Relaxed structures: WCrSi4

Films of WCrSi4 with (100) faces were cut to different thicknesses. Each has the bulk's composition, and bare surfaces. Indices refer to the conventional cell of the ordered crystal (C2/m). On the tetragonal axes of the simpler crystal in which Cr and W aren't told apart, (100) is of the type {001}. The in-plane lattice was held at the bulk's, and all atoms relaxed.

The (100) surface of WCrSi4 (C2/m), 3.8 Å film, relaxed in PBEsol (doubtful):
6
Lattice="3.1406 0 0 0 6.2542 0 0 0 15.5204" pbc="T T F"
Si 0 3.271 6.548
Si 0 6.118 6.548
W 1.57 1.568 7.76
Cr 1.57 4.695 7.76
Si 0 3.271 8.972
Si 0 6.118 8.973

The (100) surface of WCrSi4 (C2/m), 7.7 Å film, relaxed in PBEsol (doubtful):
12
Lattice="3.1406 0 0 0 6.2542 0 0 0 19.3548" pbc="T T F"
Si 0 3.335 6.585
Si 0 6.061 6.583
W 1.57 1.561 7.708
Cr 1.57 4.702 7.895
Si 0 3.157 9.038
Si 0 6.231 9.063
Si 1.57 1.599 10.292
Si 1.57 4.672 10.317
Cr 0 3.128 11.46
W 0 0.015 11.647
Si 1.57 1.769 12.772
Si 1.57 4.495 12.77

The (100) surface of WCrSi4 (C2/m), 11.5 Å film, relaxed in PBEsol (doubtful):
18
Lattice="3.1406 0 0 0 6.2542 0 0 0 23.1892" pbc="T T F"
Si 0 3.34 6.574
Si 0 6.059 6.573
W 1.57 1.576 7.703
Cr 1.57 4.689 7.886
Si 0 3.157 9.036
Si 0 6.234 9.027
Si 1.57 1.626 10.312
Si 1.57 4.642 10.337
W 0 0.008 11.595
Cr 0 3.135 11.595
Si 1.57 1.628 12.852
Si 1.57 4.644 12.877
Si 0 0.036 14.162
Si 0 3.113 14.153
Cr 1.57 1.581 15.303
W 1.57 4.694 15.487
Si 0 0.211 16.616
Si 0 2.93 16.615

The (100) surface of WCrSi4 (C2/m), 15.3 Å film, relaxed in PBEsol (doubtful):
24
Lattice="3.1406 0 0 0 6.2542 0 0 0 27.0237" pbc="T T F"
Si 0 3.341 6.572
Si 0 6.056 6.571
W 1.57 1.575 7.704
Cr 1.57 4.689 7.888
Si 0 3.156 9.034
Si 0 6.234 9.025
Si 1.57 1.623 10.304
Si 1.57 4.645 10.332
W 0 0.019 11.595
Cr 0 3.124 11.592
Si 1.57 4.639 12.842
Si 1.57 1.628 12.85
Si 0 0.072 14.182
Si 0 3.083 14.174
Cr 1.57 1.586 15.432
W 1.57 4.692 15.429
Si 0 0.065 16.691
Si 0 3.087 16.72
Si 1.57 1.554 17.99
Si 1.57 4.731 17.999
Cr 0 0.022 19.136
W 0 3.135 19.32
Si 1.57 1.37 20.452
Si 1.57 4.908 20.453
